Crystal record: LaMn2Al5 (I4/mmm)

LaMn2Al5 was modelled from ScMn2Al5 (I4/mmm) by replacing Sc by Hf, then replacing Hf by La.

The geometry is from r2SCAN (VASP, 500 eV cutoff) under symmetry constraints. Values from PBEsol (VASP) and the machine-learned potential PET-OMat-S follow a separate relaxation.

Computing times, on virtual CPUs of a shared Intel Xeon server
Method | k-points | One run
r2SCAN (VASP) | 8×8×2 | not given
PBEsol (VASP) | 8×8×2 | not given
PET-OMat-S | n/a | under 1 s on 1 CPU
PBEsol+DMFT (w2dynamics) | 8×8×8 | 8 min on 8 CPUs
One run is the wall time to compute the 16-atom cell from scratch, at fixed geometry with those k-points, plus any analysis of its bands, orbitals and charges, which differs between methods. DMFT's k-points and times are for primitive cells, which can have fewer atoms, and one run covers its bands and all the iterations of its loop.

A machine-learned potential finds that this structure, once disturbed, distorts and gains at least 23 meV per atom. r2SCAN tends to overstate a metal's moments. The formation energy's elemental references include antiferromagnetic fcc Mn. The density of states is a broadened average over interpolated bands, and can be 20% or more from the value at the Fermi level itself. Bulk LaMn2Al5 was computed with one antiparallel order, which can lower its symmetry. At its relaxed geometry under PBEsol, the parallel order ends within 15 meV per magnetic atom, so the true order is left open. That test may not hold for r2SCAN, which finds much larger moments.

data_LaMn2Al5
_symmetry_space_group_name_H-M 'I4/mmm'
_symmetry_Int_Tables_number 139
_cell_length_a 4.24
_cell_length_b 4.24
_cell_length_c 16.043
_cell_angle_alpha 90
_cell_angle_beta 90
_cell_angle_gamma 90
loop_
_atom_site_label
_atom_site_fract_x
_atom_site_fract_y
_atom_site_fract_z
Al1 0 0 0.5
Al2 0 0.5 0.1469
La1 0 0 0
Mn1 0 0 0.2432

Method | Formation energy (eV/atom) | Volume per atom (Å³) | Density of states within 0.4 eV of E_F (states/eV per atom)
r2SCAN | −0.260 | 18.03 | 0.45
PBEsol | −0.207 | 16.88 | 0.63
PET-OMat-S | −0.227 | 17.58 | n/a

It has no band gap in r2SCAN. Dynamical mean-field theory (PBEsol+DMFT in w2dynamics; U = 6 eV and J = 0.76 eV on Mn d; no 4f states) describes the paramagnet at 600 K. Such results depend on U and J. The paramagnet is a bad metal, in which d electrons of Mn scatter too strongly to form quasiparticles, so it has no mass enhancement. It has unscreened d moments of up to 2.8 μB.

At 0 K, PET-OMat-S finds a vibration that is very soft or unstable.